Relaxed structures from a DFT study of interstitial Ru in ZrO2 (P42/nmc)

They can include metastable forms and reference structures, such as a clean host or a free molecule. Learned potentials proposed many of the starting structures, and made any amorphous part.

A periodic cell (O40RuZr20, charge +5, net moment 1 μB), relaxed in DD-RSH-CAM:
61
Lattice="3.6008 7.2017 -5.2272 3.6008 7.2017 5.2272 7.2017 -3.6008 -5.2272" pbc="T T T"
O 9.836 2.651 -8.036
O 8.096 4.531 -7.618
Zr 9.922 4.449 -6.587
Zr 6.292 4.498 -6.518
O 6.239 2.682 -5.47
O 9.948 2.685 -5.47
O 9.867 6.302 -5.481
O 6.228 6.371 -5.461
O 13.632 9.96 -5.427
O 8.083 0.951 -5.07
O 8.102 4.417 -5.07
O 4.473 4.439 -4.994
O 11.728 8.161 -5.035
O 7.923 8.018 -4.854
Zr 7.871 -0.7 -3.982
Zr 8.094 2.684 -3.953
Zr 8.316 6.068 -3.982
Zr 4.572 2.622 -3.934
Zr 4.34 6.102 -3.887
Zr 11.761 6.373 -3.935
Ru 6.291 8.086 -3.939
Zr 11.695 9.885 -3.875
Zr 8.248 10.066 -3.886
O 6.392 6.467 -3.003
O 6.194 9.703 -3.002
O 6.26 -0.914 -2.854
O 2.733 2.675 -2.883
O 9.927 6.284 -2.854
O 6.349 2.655 -2.826
O 9.839 2.713 -2.826
O 9.952 9.918 -2.809
O 8.144 0.804 -2.435
O 4.539 0.892 -2.372
O 4.542 4.564 -2.379
O 8.044 4.564 -2.433
O 4.581 7.95 -2.388
O 11.694 8.039 -2.391
O 8.007 8.222 -2.388
O 8.045 11.605 -2.38
Zr 2.693 0.883 -1.557
Zr 6.373 0.854 -1.394
Zr 9.816 4.512 -1.394
Zr 9.867 8.118 -1.361
Zr 2.695 4.469 -1.291
Zr 6.27 4.386 -1.221
Zr 6.316 11.782 -1.221
Zr 6.293 8.084 -1.075
O 6.322 6.231 -0.259
O 9.922 6.267 -0.254
O 6.263 9.937 -0.26
O 2.753 2.595 -0.233
O 6.155 2.607 -0.2
O 8.06 4.407 0.193
O 4.51 4.527 0.233
O 8.06 8.049 0.261
O 4.525 8.12 0.261
O 1.059 0.949 0.374
Zr 8.027 6.195 1.293
Zr 4.414 6.344 1.293
O 6.252 6.292 2.344
O 4.447 8.077 2.855

A periodic cell (O40RuZr20, charge +4), relaxed in DD-RSH-CAM:
61
Lattice="3.6008 7.2017 -5.2272 3.6008 7.2017 5.2272 7.2017 -3.6008 -5.2272" pbc="T T T"
O 9.854 2.665 -8.053
O 8.09 4.516 -7.596
Zr 9.901 4.487 -6.579
Zr 6.298 4.47 -6.516
O 6.257 2.662 -5.495
O 9.926 2.706 -5.492
O 9.854 6.296 -5.483
O 13.565 9.897 -5.461
O 6.292 6.402 -5.381
O 8.093 0.93 -5.036
O 4.519 4.444 -5.008
O 8.083 4.444 -5.033
O 11.69 8.122 -5.006
O 7.992 8.091 -4.928
Zr 7.94 -0.775 -3.952
Zr 8.094 2.687 -3.952
Zr 4.548 2.633 -3.935
Zr 4.363 6.119 -3.913
Zr 8.247 6.148 -3.948
Zr 11.742 6.34 -3.925
Ru 6.288 8.088 -3.937
Zr 11.699 9.882 -3.91
Zr 8.228 10.044 -3.907
O 6.259 -0.93 -2.857
O 2.719 2.663 -2.853
O 6.334 2.685 -2.859
O 9.854 2.687 -2.858
O 9.929 6.301 -2.858
O 6.3 6.387 -2.925
O 6.286 9.796 -2.933
O 9.939 9.908 -2.826
O 4.595 8.079 -2.452
O 7.992 8.102 -2.467
O 8.114 0.818 -2.401
O 4.539 0.895 -2.4
O 4.509 4.519 -2.38
O 8.075 4.554 -2.397
O 11.704 8.054 -2.371
O 8.08 11.653 -2.382
Zr 2.698 0.885 -1.521
Zr 6.345 0.871 -1.358
Zr 9.85 4.491 -1.355
Zr 6.282 4.433 -1.277
Zr 2.692 4.499 -1.289
Zr 9.895 8.079 -1.35
Zr 6.307 11.726 -1.278
Zr 6.293 8.079 -1.113
O 9.932 6.273 -0.256
O 2.672 2.568 -0.163
O 6.221 2.664 -0.233
O 6.298 6.234 -0.229
O 6.288 9.928 -0.233
O 8.099 4.441 0.224
O 4.46 4.518 0.221
O 4.52 8.112 0.228
O 8.067 8.052 0.223
O 0.974 0.877 0.315
Zr 8.049 6.224 1.301
Zr 4.439 6.329 1.297
O 6.271 6.302 2.379
O 4.452 8.074 2.833

A periodic cell (O40RuZr20, charge +3, net moment 1 μB), relaxed in DD-RSH-CAM:
61
Lattice="3.6008 7.2017 -5.2272 3.6008 7.2017 5.2272 7.2017 -3.6008 -5.2272" pbc="T T T"
O 9.811 2.63 -7.993
O 8.08 4.537 -7.559
Zr 6.31 4.508 -6.503
Zr 9.874 4.483 -6.512
O 6.33 6.481 -5.692
O 6.297 2.685 -5.442
O 9.89 2.682 -5.439
O 9.91 6.269 -5.419
O 13.508 9.892 -5.399
O 4.553 4.513 -4.963
O 11.672 8.124 -4.964
O 8.141 0.881 -4.948
O 8.047 4.484 -4.949
O 8.243 8.09 -4.79
Ru 6.296 8.084 -4.446
Zr 4.607 2.67 -3.964
Zr 11.7 6.318 -3.98
Zr 8.093 2.683 -3.931
Zr 11.692 9.887 -3.882
Zr 7.907 -0.822 -3.843
Zr 4.312 6.181 -3.817
Zr 8.279 6.189 -3.843
Zr 8.27 9.991 -3.824
O 6.298 6.537 -3.135
O 6.286 9.625 -3.133
O 2.728 2.673 -3.047
O 6.221 -0.905 -2.797
O 6.358 2.705 -2.817
O 9.828 2.665 -2.814
O 9.965 6.27 -2.797
O 9.97 9.934 -2.769
O 4.599 0.935 -2.409
O 8.117 0.766 -2.328
O 4.515 4.547 -2.338
O 8.07 4.599 -2.329
O 11.705 8.027 -2.329
O 4.421 8.053 -2.254
O 8.162 8.106 -2.255
O 8.069 11.624 -2.339
Zr 2.694 0.885 -1.818
Zr 6.332 0.86 -1.274
Zr 6.284 4.398 -1.25
Zr 2.672 4.46 -1.276
Zr 9.854 4.506 -1.276
Zr 6.292 8.086 -1.285
Zr 9.908 8.084 -1.285
Zr 6.302 11.774 -1.247
O 2.669 2.488 -0.461
O 6.323 6.231 -0.41
O 6.267 9.94 -0.41
O 6.28 2.68 -0.175
O 9.88 6.298 -0.19
O 8.113 4.445 0.262
O 4.434 4.459 0.265
O 4.552 8.081 0.289
O 8.037 8.09 0.288
O 0.749 0.878 0.436
Zr 8.086 6.252 1.246
Zr 4.378 6.301 1.264
O 6.257 6.297 2.18
O 4.389 8.035 2.821

A periodic cell (O40RuZr20, charge +2), relaxed in DD-RSH-CAM:
61
Lattice="3.6008 7.2017 -5.2272 3.6008 7.2017 5.2272 7.2017 -3.6008 -5.2272" pbc="T T T"
O 9.813 2.643 -8.002
O 8.073 4.529 -7.55
Zr 6.298 4.512 -6.503
Zr 9.86 4.476 -6.51
O 6.336 6.454 -5.718
O 6.294 2.688 -5.447
O 9.894 2.679 -5.444
O 9.934 6.246 -5.423
O 13.476 9.876 -5.418
O 4.555 4.528 -4.955
O 8.134 0.877 -4.934
O 8.056 4.487 -4.937
O 11.662 8.109 -4.943
O 8.331 8.084 -4.79
Ru 6.296 8.082 -4.505
Zr 4.6 2.689 -3.962
Zr 11.686 6.3 -3.968
Zr 8.095 2.683 -3.924
Zr 11.689 9.886 -3.887
Zr 7.932 -0.856 -3.837
Zr 4.329 6.23 -3.82
Zr 8.253 6.223 -3.837
Zr 8.248 9.944 -3.83
O 2.725 2.676 -3.06
O 6.295 6.503 -3.142
O 6.286 9.657 -3.135
O 6.227 -0.917 -2.792
O 6.353 2.721 -2.832
O 9.835 2.655 -2.827
O 9.959 6.281 -2.793
O 9.963 9.918 -2.779
O 4.604 0.936 -2.391
O 8.109 0.777 -2.315
O 4.507 4.539 -2.333
O 8.08 4.591 -2.315
O 11.71 8.032 -2.318
O 8.076 11.632 -2.335
O 4.424 8.05 -2.246
O 8.157 8.099 -2.247
Zr 2.695 0.884 -1.797
Zr 6.288 4.406 -1.27
Zr 2.683 4.456 -1.275
Zr 6.291 8.086 -1.297
Zr 9.919 8.09 -1.284
Zr 6.298 11.767 -1.265
Zr 6.325 0.853 -1.247
Zr 9.865 4.513 -1.25
O 2.668 2.514 -0.484
O 6.316 6.233 -0.425
O 6.275 9.938 -0.425
O 6.311 2.696 -0.196
O 9.857 6.321 -0.195
O 4.434 4.446 0.273
O 8.123 4.46 0.282
O 4.566 8.07 0.302
O 8.025 8.102 0.301
O 0.66 0.884 0.436
Zr 4.388 6.283 1.266
Zr 8.102 6.27 1.254
O 6.262 6.298 2.164
O 4.386 8.038 2.838

A periodic cell (O40RuZr20, charge +1, net moment 1 μB), relaxed in DD-RSH-CAM:
61
Lattice="3.6008 7.2017 -5.2272 3.6008 7.2017 5.2272 7.2017 -3.6008 -5.2272" pbc="T T T"
O 9.911 2.739 -8.153
O 8.133 4.546 -7.597
Zr 6.331 4.479 -6.561
Zr 9.961 4.48 -6.589
O 9.974 2.707 -5.554
O 6.305 6.275 -5.612
O 6.266 2.696 -5.497
O 9.864 6.273 -5.508
O 13.497 9.859 -5.547
O 4.497 4.471 -5.056
O 8.095 0.963 -5.04
O 8.13 4.419 -5.041
O 11.608 8.123 -4.983
O 8.01 8.091 -4.712
Zr 8.039 -0.797 -4.038
Zr 8.181 6.139 -4.009
Zr 4.44 6.202 -4.023
Zr 11.736 9.899 -3.963
Zr 8.102 2.69 -3.922
Zr 4.525 2.755 -3.908
Zr 11.697 6.359 -3.896
Zr 8.209 10.009 -3.942
Ru 6.313 8.091 -3.386
O 6.31 6.044 -3.081
O 6.288 10.144 -3.092
O 6.349 -0.936 -2.888
O 2.705 2.635 -2.942
O 9.909 2.633 -2.931
O 6.31 2.724 -2.892
O 9.874 6.356 -2.88
O 9.972 9.926 -2.897
O 8.072 0.935 -2.394
O 4.47 4.461 -2.415
O 8.147 4.462 -2.383
O 11.738 8.085 -2.4
O 8.156 11.709 -2.414
O 4.541 0.858 -2.19
O 4.653 8.061 -2.239
O 8.078 8.3 -2.077
Zr 2.684 0.889 -1.377
Zr 6.298 4.472 -1.382
Zr 6.326 11.717 -1.418
Zr 6.358 0.884 -1.302
Zr 2.715 4.494 -1.323
Zr 9.905 4.528 -1.274
Zr 9.945 8.14 -1.349
Zr 6.34 8.117 -0.902
O 2.619 2.697 -0.398
O 6.235 2.704 -0.29
O 6.319 6.207 -0.279
O 9.884 6.36 -0.275
O 6.234 10.013 -0.261
O 4.482 4.507 0.189
O 8.144 4.476 0.242
O 0.773 0.892 0.313
O 4.526 8.117 0.356
O 7.998 8.099 0.479
Zr 4.486 6.269 1.285
Zr 8.12 6.233 1.36
O 6.296 6.344 2.283
O 4.455 8.107 2.916

A periodic cell (O40RuZr20), relaxed in DD-RSH-CAM:
61
Lattice="3.6008 7.2017 -5.2272 3.6008 7.2017 5.2272 7.2017 -3.6008 -5.2272" pbc="T T T"
O 9.898 2.773 -8.192
O 8.165 4.652 -7.582
Zr 6.367 4.476 -6.557
Zr 9.993 4.462 -6.619
O 10.035 2.683 -5.615
O 6.322 6.304 -5.642
O 13.408 9.843 -5.604
O 9.881 6.23 -5.491
O 6.323 2.707 -5.421
O 8.144 4.367 -5.068
O 4.527 4.522 -5.08
O 8.13 0.92 -5.007
O 11.503 8.11 -4.92
O 8.132 8.057 -4.568
Zr 4.467 6.329 -4.051
Zr 8.102 -0.916 -4.05
Zr 8.171 6.083 -4.032
Zr 11.774 9.913 -4.017
Zr 8.045 2.649 -3.885
Zr 4.505 2.837 -3.936
Zr 11.669 6.335 -3.891
Zr 8.281 9.964 -3.831
Ru 6.391 7.991 -3.329
O 6.293 5.952 -3.126
O 6.296 10.077 -3.073
O 9.92 2.605 -2.997
O 6.405 -0.913 -2.883
O 2.704 2.604 -2.943
O 6.257 2.674 -2.86
O 10.088 10.021 -2.86
O 9.821 6.341 -2.835
O 4.44 4.42 -2.404
O 8.104 4.397 -2.407
O 11.756 8.048 -2.383
O 8.186 11.707 -2.42
O 8.089 0.976 -2.341
O 4.643 8.027 -2.323
O 4.531 0.748 -2.111
O 8.208 8.674 -1.943
Zr 2.639 0.867 -1.457
Zr 6.369 11.739 -1.459
Zr 6.263 4.462 -1.381
Zr 6.369 0.869 -1.263
Zr 2.718 4.435 -1.297
Zr 9.855 4.579 -1.301
Zr 10.001 8.167 -1.306
Zr 6.382 8.175 -0.906
O 2.559 2.62 -0.401
O 6.268 6.225 -0.363
O 6.23 2.706 -0.266
O 9.783 6.415 -0.263
O 6.196 10.081 -0.241
O 0.551 0.908 0.179
O 4.455 4.448 0.208
O 8.125 4.511 0.233
O 4.54 8.126 0.3
O 7.931 8.14 0.545
Zr 4.482 6.259 1.211
Zr 8.167 6.27 1.392
O 6.275 6.353 2.233
O 4.409 8.125 2.843

A periodic cell (O40RuZr20, charge +6, net moment 2 μB), relaxed in DD-RSH-CAM:
61
Lattice="3.6008 7.2017 -5.2272 3.6008 7.2017 5.2272 7.2017 -3.6008 -5.2272" pbc="T T T"
O 9.775 2.69 -8.024
O 8.036 4.637 -7.617
Zr 9.81 4.502 -6.593
Zr 6.264 4.398 -6.489
O 6.193 6.24 -5.652
O 6.147 2.685 -5.391
O 9.933 2.751 -5.356
O 9.88 6.236 -5.367
O 13.438 9.912 -5.447
O 8.031 1.007 -5.075
O 8.014 4.434 -5.056
O 11.79 7.964 -5.054
O 4.353 4.531 -5.049
O 7.884 8.095 -4.936
O 4.661 0.908 -4.263
Zr 8.064 -0.78 -4.047
Zr 8.02 6.221 -4.042
Zr 4.327 6.364 -4.006
Zr 11.693 9.782 -3.998
Zr 8.243 9.889 -3.966
Zr 8.037 2.718 -3.9
Zr 4.645 2.962 -3.853
Zr 11.403 6.313 -3.794
O 6.215 6.329 -3.068
O 6.307 9.918 -3.079
O 6.324 -0.889 -2.778
O 9.73 6.333 -2.773
O 9.998 9.908 -2.803
O 9.771 2.606 -2.748
O 6.324 2.736 -2.732
O 4.337 8.054 -2.481
O 8.204 8.229 -2.467
O 8.119 0.823 -2.445
O 4.433 4.452 -2.396
O 8.032 4.525 -2.433
O 11.715 7.944 -2.432
O 8.123 11.772 -2.426
Zr 6.273 8.122 -2.026
O 4.499 0.909 -1.838
Zr 9.956 8.11 -1.366
Zr 6.476 0.785 -1.287
Zr 6.291 4.366 -1.303
Zr 9.763 4.532 -1.312
Zr 2.685 4.636 -1.251
Zr 6.312 11.731 -1.336
Zr 2.495 0.918 -1.233
O 6.652 6.67 -0.485
O 6.577 9.553 -0.472
O 2.563 2.81 -0.434
O 6.304 2.584 -0.186
O 9.821 6.32 -0.191
O 0.879 0.941 0.227
O 7.987 4.418 0.183
O 4.641 4.571 0.192
O 4.551 8.077 0.351
Ru 6.408 8.093 0.725
Zr 8.277 6.052 1.335
Zr 4.245 6.191 1.408
O 6.282 6.685 2.03
O 6.28 9.497 2.048
O 4.296 8.107 2.871

A periodic cell (O40RuZr20, charge +5, atomic moments summing to 0.9 μB), relaxed in r2SCAN:
61
Lattice="3.6008 7.2017 -5.2272 3.6008 7.2017 5.2272 7.2017 -3.6008 -5.2272" pbc="T T T"
O 9.841 2.647 -8.009
O 8.098 4.526 -7.644
Zr 9.919 4.454 -6.584
Zr 6.294 4.495 -6.523
O 9.883 6.301 -5.452
O 6.253 2.682 -5.445
O 9.934 2.685 -5.446
O 6.242 6.373 -5.414
O 13.614 9.947 -5.409
O 8.079 0.94 -5.099
O 8.107 4.426 -5.099
O 11.72 8.155 -5.06
O 4.484 4.442 -5.032
O 7.961 8.033 -4.906
Zr 7.881 -0.713 -3.979
Zr 8.094 2.683 -3.951
Zr 8.306 6.08 -3.98
Zr 4.567 2.634 -3.933
Zr 4.351 6.107 -3.894
Zr 11.75 6.365 -3.934
Ru 6.293 8.085 -3.933
Zr 11.695 9.885 -3.884
Zr 8.237 10.062 -3.892
O 6.384 6.429 -2.942
O 6.201 9.74 -2.941
O 6.269 -0.924 -2.821
O 2.731 2.687 -2.847
O 6.342 2.661 -2.803
O 9.845 2.707 -2.804
O 9.917 6.293 -2.821
O 9.948 9.921 -2.782
O 8.135 0.822 -2.458
O 8.053 4.547 -2.457
O 4.536 0.88 -2.401
O 4.537 4.546 -2.409
O 4.583 7.961 -2.429
O 11.691 8.044 -2.417
O 8.004 8.212 -2.428
O 8.05 11.624 -2.409
Zr 2.692 0.883 -1.547
Zr 6.366 0.859 -1.379
Zr 9.823 4.507 -1.379
Zr 9.871 8.113 -1.356
Zr 2.691 4.473 -1.296
Zr 6.274 4.398 -1.239
Zr 6.312 11.772 -1.24
Zr 6.293 8.085 -1.083
O 2.741 2.594 -0.185
O 6.174 2.621 -0.181
O 6.314 6.236 -0.226
O 9.905 6.267 -0.225
O 6.272 9.933 -0.226
O 8.066 4.413 0.168
O 4.499 4.525 0.195
O 4.509 8.115 0.228
O 8.075 8.054 0.229
O 1.022 0.933 0.322
Zr 8.038 6.202 1.294
Zr 4.419 6.332 1.294
O 6.254 6.28 2.38
O 4.451 8.091 2.825

A periodic cell (O40RuZr20, charge +3, atomic moments summing to 0.9 μB), relaxed in r2SCAN:
61
Lattice="3.6008 7.2017 -5.2272 3.6008 7.2017 5.2272 7.2017 -3.6008 -5.2272" pbc="T T T"
O 9.879 2.746 -8.086
O 8.086 4.508 -7.642
Zr 9.909 4.494 -6.561
Zr 6.288 4.501 -6.545
O 6.237 2.705 -5.482
O 9.929 2.716 -5.479
O 6.302 6.259 -5.536
O 9.838 6.334 -5.478
O 13.586 9.932 -5.481
O 8.033 0.983 -5.094
O 4.469 4.445 -5.059
O 8.131 4.442 -5.091
O 11.68 8.168 -5.049
O 4.695 8.104 -4.757
O 7.865 8.12 -4.76
Zr 7.979 -0.717 -4.015
Zr 8.086 2.713 -3.956
Zr 4.385 6.13 -3.981
Zr 8.195 6.14 -4.008
Zr 8.182 10.093 -3.981
Zr 4.517 2.699 -3.869
Zr 11.699 6.411 -3.885
Zr 11.685 9.91 -3.911
Ru 6.282 8.107 -3.453
O 6.292 6.165 -2.99
O 6.277 10.047 -2.988
O 6.31 -0.945 -2.85
O 2.679 2.648 -2.878
O 6.321 2.726 -2.852
O 9.848 2.693 -2.85
O 9.865 6.359 -2.851
O 9.888 9.87 -2.861
O 8.087 0.902 -2.457
O 8.086 4.517 -2.452
O 4.465 4.487 -2.43
O 11.685 8.112 -2.418
O 8.103 11.732 -2.431
O 4.535 0.928 -2.246
O 4.656 8.07 -2.209
O 7.914 8.135 -2.215
Zr 6.367 0.9 -1.358
Zr 9.808 4.517 -1.355
Zr 2.685 0.911 -1.346
Zr 2.679 4.523 -1.32
Zr 6.263 4.471 -1.332
Zr 9.863 8.128 -1.334
Zr 6.306 11.751 -1.329
Zr 6.285 8.11 -0.854
O 6.185 2.688 -0.254
O 2.654 2.765 -0.31
O 9.935 6.288 -0.251
O 6.323 6.224 -0.188
O 6.249 9.996 -0.19
O 8.093 4.451 0.181
O 4.496 4.575 0.168
O 4.474 8.144 0.384
O 8.095 8.075 0.383
Zr 8.074 6.208 1.344
Zr 4.45 6.322 1.362
O 6.29 6.367 2.351
O 4.436 8.088 2.983

A periodic cell (O40RuZr20, charge +1, atomic moments summing to 1 μB), relaxed in r2SCAN:
61
Lattice="3.6008 7.2017 -5.2272 3.6008 7.2017 5.2272 7.2017 -3.6008 -5.2272" pbc="T T T"
O 9.816 2.672 -7.994
O 8.099 4.537 -7.596
Zr 6.339 4.459 -6.495
Zr 9.881 4.475 -6.507
O 6.508 6.33 -5.724
O 6.288 2.67 -5.421
O 9.94 2.673 -5.449
O 9.916 6.251 -5.413
O 13.458 9.862 -5.431
O 8.121 4.43 -4.967
O 4.558 4.533 -4.986
O 8.14 0.894 -4.944
O 11.645 8.099 -4.937
O 8.339 8.114 -4.785
Ru 6.291 8.072 -4.441
Zr 4.555 2.708 -3.945
Zr 8.1 2.666 -3.877
Zr 8.213 6.19 -3.894
Zr 11.676 6.318 -3.904
Zr 11.687 9.903 -3.915
Zr 8.009 -0.838 -3.82
Zr 4.331 6.221 -3.829
Zr 8.197 9.967 -3.807
O 6.289 6.372 -3.09
O 2.715 2.7 -2.944
O 6.295 10.036 -2.887
O 6.272 -0.899 -2.762
O 9.881 2.669 -2.829
O 6.32 2.781 -2.832
O 9.914 6.318 -2.779
O 9.959 9.903 -2.775
O 4.609 0.962 -2.382
O 4.474 4.532 -2.351
O 8.158 11.734 -2.355
O 8.064 0.915 -2.317
O 8.104 4.557 -2.345
O 11.703 8.04 -2.319
O 4.475 8.093 -2.26
O 8.1 8.17 -2.248
Zr 2.715 0.864 -1.707
Zr 2.676 4.447 -1.255
Zr 6.284 4.448 -1.306
Zr 9.896 8.088 -1.286
Zr 6.329 11.705 -1.326
Zr 6.319 0.88 -1.211
Zr 9.871 4.5 -1.242
Zr 6.291 8.121 -1.244
O 6.26 6.267 -0.396
O 2.658 2.557 -0.338
O 6.31 9.947 -0.272
O 6.331 2.732 -0.198
O 9.869 6.329 -0.183
O 4.46 4.456 0.248
O 8.116 4.493 0.254
O 4.543 8.107 0.305
O 8.036 8.098 0.303
O 0.652 0.888 0.425
Zr 4.438 6.282 1.256
Zr 8.154 6.277 1.294
O 6.299 6.374 2.163
O 4.41 8.088 2.862
